Relaxed structures: GeBi2Te4

In a sheet of GeBi2Te4, every Bi atom was replaced by Sc, Ga or Sb. Each began in the structure of GeBi2Te4, and the atoms and the in-plane lattice relaxed within its symmetry.

A sheet of GeBi2Te4, relaxed in LAK (VASP):
7
Lattice="4.4566 0 0 -2.2283 3.8596 0 0 0 24.0325" pbc="T T F"
Te 0 0 6.404
Bi 2.228 1.287 8.136
Te 0 2.573 10.314
Ge 0 0 12.016
Te 2.228 1.287 13.718
Bi 0 2.573 15.896
Te 0 0 17.629

A sheet of GeBi2Te4, relaxed in WC (SIESTA):
7
Lattice="4.3326 0 0 -2.1663 3.7522 0 0 0 24.0325" pbc="T T F"
Te 0 0 6.499
Bi 2.166 1.251 8.261
Te 0 2.501 10.356
Ge 0 0 12.016
Te 2.166 1.251 13.677
Bi 0 2.501 15.772
Te 0 0 17.533

A sheet of GeSb2Te4, relaxed in LAK (VASP):
7
Lattice="4.3735 0 0 -2.1867 3.7876 0 0 0 23.4341" pbc="T T F"
Te 0 0 6.216
Sb 2.187 1.263 7.911
Te 0 2.525 9.985
Ge 0 0 11.717
Te 2.187 1.263 13.449
Sb 0 2.525 15.523
Te 0 0 17.218

A sheet of GeSb2Te4, relaxed in WC (SIESTA):
7
Lattice="4.2649 0 0 -2.1325 3.6935 0 0 0 23.4341" pbc="T T F"
Te 0 0 6.285
Sb 2.132 1.231 8.004
Te 0 2.462 10.021
Ge 0 0 11.717
Te 2.132 1.231 13.413
Sb 0 2.462 15.43
Te 0 0 17.15
